Relaxed structures: Sn3Ge3Si8

In Sn3Ge3Si8, one Ge atom in 9 (site 3 of 3) was replaced by H or As. All runs used one cell of 42 atoms, in which the atoms and the lattice relaxed.

Sn3Ge3Si8 (started in R3m), relaxed in r2SCAN+rVV10:
{"group": "Cm", "cell": {"a": 7.002, "b": 4.042, "c": 23.295, "beta": 95.75}, "sites": [["Ge", "2a", 0.0696, 0, 0.2088], ["Ge", "2a", 0.1467, 0.5, 0.9399], ["Ge", "2a", 0.1761, 0, 0.5283], ["Si", "2a", 0.035, 0, 0.1049], ["Si", "2a", 0.1123, 0.5, 0.8367], ["Si", "2a", 0.2471, 0.5, 0.2415], ["Si", "2a", 0.2807, 0.5, 0.3422], ["Si", "2a", 0.3242, 0, 0.9726], ["Si", "2a", 0.358, 0, 0.0741], ["Si", "2a", 0.3947, 0.5, 0.6839], ["Si", "2a", 0.4986, 0, 0.4958], ["Sn", "2a", 0.2141, 0, 0.6423], ["Sn", "2a", 0.4318, 0.5, 0.7952], ["Sn", "2a", 0.4613, 0, 0.384]]}

Sn3Ge3Si8 (started in R3m), relaxed in HSE06:
{"group": "Cm", "cell": {"a": 7.016, "b": 4.051, "c": 23.35, "beta": 95.75}, "sites": [["Ge", "2a", 0.0696, 0, 0.2088], ["Ge", "2a", 0.1466, 0.5, 0.9397], ["Ge", "2a", 0.1762, 0, 0.5284], ["Si", "2a", 0.035, 0, 0.1049], ["Si", "2a", 0.1121, 0.5, 0.8363], ["Si", "2a", 0.2472, 0.5, 0.2417], ["Si", "2a", 0.2808, 0.5, 0.3424], ["Si", "2a", 0.3242, 0, 0.9725], ["Si", "2a", 0.358, 0, 0.074], ["Si", "2a", 0.3946, 0.5, 0.6838], ["Si", "2a", 0.4986, 0, 0.4957], ["Sn", "2a", 0.2142, 0, 0.6425], ["Sn", "2a", 0.4317, 0.5, 0.7951], ["Sn", "2a", 0.4613, 0, 0.384]]}

H substituting for Ge (site 3 of 3) in Sn3Ge3Si8 (R3m), 1 in 9, relaxed in r2SCAN:
42
Lattice="6.083 -3.5121 0.0523 -6.031 -3.4223 -0.0262 -0.1638 2.3977 -23.1105" pbc="T T T"
Si -2.279 -3.326 -22.376
Si -0.012 0.011 -22.366
Si 1.796 -3.292 -22.349
Ge -0.244 -2.273 -21.588
Ge -4.182 -2.069 -21.614
H -1.267 0.734 -21.561
Si 3.355 -1.933 -21.161
Si -0.197 -2.309 -19.197
Si -4.128 -2.089 -19.223
Sn 2.162 -1.243 -18.655
Sn -0.394 -4.83 -18.351
Sn -2.04 -0.659 -18.379
Si 2.044 -1.179 -15.964
Si 0.015 -4.619 -15.797
Si -2.023 -1.125 -15.826
Sn -2.022 -3.469 -14.867
Sn 0.035 -0.02 -14.876
Sn 2.047 -3.447 -14.842
Ge -2.046 -3.421 -12.212
Ge 1.993 -3.448 -12.187
Ge -0.021 0.015 -12.215
Si -4.059 -2.25 -11.46
Si -0.026 -2.289 -11.432
Si 4.023 -2.321 -11.431
Sn -4.078 -2.242 -8.863
Sn -0.042 -2.279 -8.835
Sn 4.002 -2.31 -8.828
Si -2.058 -1.109 -7.862
Si -0.018 -4.597 -7.838
Si 1.984 -1.141 -7.848
Si -0.037 -4.585 -5.501
Si -2.077 -1.098 -5.524
Si 1.963 -1.127 -5.508
Ge -2.055 -3.412 -4.744
Ge 1.977 -3.44 -4.736
Ge -0.062 0.036 -4.743
Si -2.073 -3.41 -2.327
Si 1.959 -3.43 -2.328
Si -0.073 0.051 -2.327
Si -0.063 -2.263 -1.598
Si 3.968 -2.31 -1.587
Si -4.089 -2.218 -1.638

H substituting for Ge (site 3 of 3) in Sn3Ge3Si8 (R3m), 1 in 9, relaxed in PBEsol (doubtful: it relaxed to a cell whose proportions differ from the given one's by over 8%):
42
Lattice="6.0634 -3.5008 0.0203 -6.0137 -3.4151 -0.0101 -0.0721 2.3395 -22.9656" pbc="T T T"
Si -2.122 -3.439 -22.176
Si 1.974 -3.348 -22.162
Si 0.152 -0.081 -22.249
Ge -0.09 -2.346 -21.461
Ge -4.02 -2.154 -21.471
H -1.08 0.632 -21.471
Si 3.539 -2.034 -20.884
Si -0.18 -2.279 -19.076
Si -4.126 -2.116 -19.086
Sn 2.171 -1.251 -18.503
Sn 5.565 -1.399 -18.352
Sn -2.068 -0.617 -18.365
Si 2.027 -1.173 -15.864
Si 0.011 -4.61 -15.798
Si -2.019 -1.124 -15.804
Sn -1.996 -3.457 -14.807
Sn 2.041 -3.462 -14.798
Sn 0.016 -0.011 -14.81
Ge -2.025 -3.416 -12.158
Ge -0.014 0.011 -12.158
Ge 1.996 -3.452 -12.149
Si -4.032 -2.256 -11.394
Si -0.011 -2.292 -11.386
Si 4.021 -2.322 -11.403
Sn -4.037 -2.254 -8.805
Sn -0.014 -2.289 -8.797
Sn 4.014 -2.32 -8.807
Si 0.011 -4.603 -7.8
Si 2.008 -1.157 -7.807
Si -2.017 -1.125 -7.804
Si 0.002 -4.593 -5.465
Si -2.026 -1.12 -5.467
Si 1.996 -1.146 -5.469
Ge 2.017 -3.457 -4.714
Ge -2.01 -3.432 -4.695
Ge -0.015 0.018 -4.694
Si 2.01 -3.452 -2.308
Si -2.017 -3.439 -2.277
Si -0.013 0.03 -2.277
Si -0.005 -2.288 -1.605
Si 4.011 -2.345 -1.555
Si -4.011 -2.237 -1.572

H substituting for Ge (site 3 of 3) in Sn3Ge3Si8 (R3m), 1 in 9, relaxed in r2SCAN+rVV10:
42
Lattice="6.0686 -3.5028 0.0537 -6.0167 -3.4133 -0.0267 -0.1676 2.395 -23.0173" pbc="T T T"
Si -2.283 -3.316 -22.274
Si -0.021 0.018 -22.261
Si 1.786 -3.275 -22.246
Ge -0.253 -2.261 -21.497
Ge -4.179 -2.057 -21.523
H -1.272 0.74 -21.46
Si 3.328 -1.917 -21.052
Si -0.22 -2.302 -19.113
Si -4.129 -2.064 -19.139
Sn 2.13 -1.224 -18.591
Sn 5.604 -1.407 -18.257
Sn -2.044 -0.637 -18.314
Si 2.051 -1.183 -15.914
Si -2.012 -1.125 -15.772
Si 0.022 -4.61 -15.741
Sn -2.011 -3.463 -14.812
Sn 2.049 -3.442 -14.787
Sn 0.045 -0.026 -14.826
Ge -2.04 -3.413 -12.168
Ge -0.017 0.012 -12.175
Ge 1.99 -3.44 -12.143
Si -0.024 -2.285 -11.392
Si 4.016 -2.317 -11.394
Si -4.047 -2.246 -11.42
Sn -0.041 -2.273 -8.803
Sn 3.994 -2.306 -8.798
Sn -4.066 -2.236 -8.832
Si -0.017 -4.586 -7.808
Si -2.051 -1.106 -7.831
Si 1.981 -1.138 -7.819
Si -0.037 -4.572 -5.475
Si -2.071 -1.095 -5.497
Si 1.959 -1.123 -5.483
Ge -2.05 -3.404 -4.72
Ge 1.972 -3.431 -4.715
Ge -0.06 0.037 -4.721
Si -2.069 -3.401 -2.308
Si 1.951 -3.418 -2.313
Si -0.073 0.053 -2.309
Si -0.066 -2.254 -1.583
Si 3.957 -2.306 -1.573
Si -4.078 -2.208 -1.625

H substituting for Ge (site 3 of 3) in Sn3Ge3Si8 (R3m), 1 in 9, relaxed in HSE06:
42
Lattice="6.0995 -3.521 0.0561 -6.0289 -3.399 -0.0281 -0.1813 2.3997 -23.1026" pbc="T T T"
Si -2.299 -3.312 -22.364
Si -0.031 0.021 -22.354
Si 1.794 -3.268 -22.336
Ge -0.258 -2.268 -21.59
Ge -4.192 -2.036 -21.619
H -1.277 0.742 -21.574
Si 3.349 -1.93 -21.096
Si -0.226 -2.338 -19.203
Si -4.114 -2.028 -19.232
Sn 2.074 -1.193 -18.623
Sn -1.997 -0.643 -18.355
Sn 5.664 -1.461 -18.295
Si 2.03 -1.168 -15.954
Si 0.01 -4.609 -15.778
Si -2.029 -1.099 -15.809
Sn -2.03 -3.446 -14.872
Sn 0.023 -0.012 -14.851
Sn 2.044 -3.436 -14.846
Ge -2.046 -3.404 -12.216
Ge 1.998 -3.442 -12.191
Ge -0.027 0.018 -12.202
Si -4.06 -2.23 -11.454
Si -0.024 -2.286 -11.425
Si 4.027 -2.323 -11.425
Sn -4.078 -2.223 -8.862
Sn -0.038 -2.275 -8.832
Sn 4.008 -2.314 -8.824
Si -2.054 -1.101 -7.869
Si 1.988 -1.142 -7.852
Si -0.006 -4.589 -7.842
Si -0.023 -4.578 -5.505
Si -2.073 -1.092 -5.532
Si 1.969 -1.13 -5.512
Ge -2.044 -3.403 -4.744
Ge 1.994 -3.442 -4.743
Ge -0.057 0.033 -4.742
Si -2.063 -3.401 -2.325
Si 1.975 -3.432 -2.336
Si -0.07 0.048 -2.324
Si -0.047 -2.265 -1.598
Si 3.981 -2.324 -1.58
Si -4.081 -2.202 -1.636

As substituting for Ge (site 3 of 3) in Sn3Ge3Si8 (R3m), 1 in 9, relaxed in r2SCAN:
42
Lattice="6.0969 -3.5212 -0.0005 -6.0969 -3.5212 -0.0005 0 2.3447 -23.1194" pbc="T T T"
Si 1.987 -3.551 -22.505
Si -2.032 -3.473 -22.505
Si 0.045 -0.03 -22.504
As 4.065 -2.351 -21.783
Ge -4.064 -2.351 -21.73
Ge 0 -2.351 -21.73
Si 4.065 -2.35 -19.374
Si -4.065 -2.35 -19.348
Si 0 -2.35 -19.348
Sn 0.002 -4.697 -18.407
Sn -2.032 -1.178 -18.406
Sn 2.031 -1.175 -18.406
Si -0.008 -4.7 -15.818
Si -2.032 -1.165 -15.817
Si 2.04 -1.179 -15.818
Sn -2.032 -3.516 -14.859
Sn 2.027 -3.524 -14.859
Sn 0.005 -0.003 -14.859
Ge -2.032 -3.52 -12.206
Ge 2.03 -3.523 -12.206
Ge 0.002 -0.002 -12.205
Si -4.064 -2.348 -11.46
Si 0 -2.348 -11.46
Si 4.065 -2.349 -11.465
Sn -4.064 -2.347 -8.858
Sn -0.001 -2.347 -8.858
Sn 4.065 -2.348 -8.862
Si -0.001 -4.695 -7.9
Si -2.032 -1.173 -7.895
Si 2.033 -1.174 -7.899
Si 0 -4.696 -5.56
Si -2.032 -1.174 -5.554
Si 2.033 -1.174 -5.56
Ge -2.032 -3.523 -4.816
Ge 2.03 -3.52 -4.816
Ge 0.002 0.001 -4.815
Si -2.032 -3.524 -2.402
Si 2.03 -3.522 -2.402
Si 0.002 0 -2.402
Si 4.065 -2.355 -1.73
Si -4.059 -2.345 -1.73
Si -0.006 -2.345 -1.73

As substituting for Ge (site 3 of 3) in Sn3Ge3Si8 (R3m), 1 in 9, relaxed in PBEsol (doubtful: it relaxed to a cell whose proportions differ from the given one's by over 8%):
42
Lattice="6.0833 -3.5134 -0.0004 -6.0833 -3.5134 -0.0004 0 2.3399 -23.0499" pbc="T T T"
Si -2.028 -3.471 -22.444
Si 1.987 -3.54 -22.444
Si 0.04 -0.026 -22.443
Ge -4.055 -2.346 -21.672
Ge 0 -2.346 -21.672
As 4.056 -2.345 -21.727
Si -4.055 -2.345 -19.292
Si 0 -2.345 -19.292
Si 4.056 -2.345 -19.32
Sn 0.001 -4.686 -18.351
Sn -2.028 -1.174 -18.35
Sn 2.027 -1.173 -18.35
Si -0.009 -4.69 -15.771
Si -2.028 -1.161 -15.769
Si 2.037 -1.177 -15.77
Sn -2.028 -3.507 -14.81
Sn 2.021 -3.517 -14.81
Sn 0.006 -0.003 -14.81
Ge -2.028 -3.512 -12.164
Ge 2.025 -3.516 -12.164
Ge 0.003 -0.002 -12.163
Si -4.055 -2.343 -11.423
Si -0.001 -2.343 -11.423
Si 4.056 -2.344 -11.43
Sn -4.054 -2.342 -8.83
Sn -0.001 -2.342 -8.83
Sn 4.056 -2.344 -8.836
Si -0.001 -4.685 -7.873
Si -2.028 -1.17 -7.866
Si 2.029 -1.172 -7.873
Si -0.001 -4.685 -5.537
Si -2.028 -1.171 -5.528
Si 2.028 -1.172 -5.537
Ge -2.028 -3.516 -4.801
Ge 2.025 -3.512 -4.801
Ge 0.003 0.002 -4.801
Si -2.028 -3.518 -2.391
Si 2.024 -3.513 -2.391
Si 0.003 0 -2.39
Si 4.056 -2.353 -1.734
Si -4.048 -2.339 -1.733
Si -0.008 -2.339 -1.733

As substituting for Ge (site 3 of 3) in Sn3Ge3Si8 (R3m), 1 in 9, relaxed in r2SCAN+rVV10:
42
Lattice="6.073 -3.5138 -0.0015 -6.073 -3.5138 -0.0015 0 2.333 -23.0503" pbc="T T T"
Si 1.982 -3.553 -22.438
Si -2.024 -3.473 -22.437
Si 0.042 -0.04 -22.436
Ge -4.05 -2.352 -21.669
Ge 0.002 -2.352 -21.669
As 4.049 -2.35 -21.725
Si -4.049 -2.352 -19.293
Si 0 -2.352 -19.293
Si 4.049 -2.351 -19.323
Sn 0.001 -4.692 -18.355
Sn -2.024 -1.179 -18.354
Sn 2.023 -1.178 -18.354
Si -0.009 -4.696 -15.775
Si -2.024 -1.167 -15.774
Si 2.033 -1.182 -15.774
Sn -2.024 -3.512 -14.816
Sn 2.019 -3.521 -14.816
Sn 0.006 -0.007 -14.815
Ge -2.024 -3.517 -12.173
Ge 2.022 -3.521 -12.173
Ge 0.003 -0.007 -12.171
Si -4.048 -2.347 -11.426
Si 0 -2.347 -11.426
Si 4.049 -2.348 -11.433
Sn -4.048 -2.346 -8.833
Sn -0.001 -2.346 -8.833
Sn 4.049 -2.347 -8.838
Si -0.001 -4.688 -7.876
Si -2.024 -1.172 -7.869
Si 2.025 -1.174 -7.875
Si 0 -4.688 -5.541
Si -2.024 -1.174 -5.533
Si 2.025 -1.175 -5.54
Ge -2.024 -3.518 -4.8
Ge 2.022 -3.514 -4.8
Ge 0.002 0 -4.798
Si -2.024 -3.518 -2.392
Si 2.022 -3.514 -2.391
Si 0.002 0 -2.39
Si -4.042 -2.338 -1.725
Si -0.007 -2.338 -1.725
Si 4.049 -2.349 -1.726
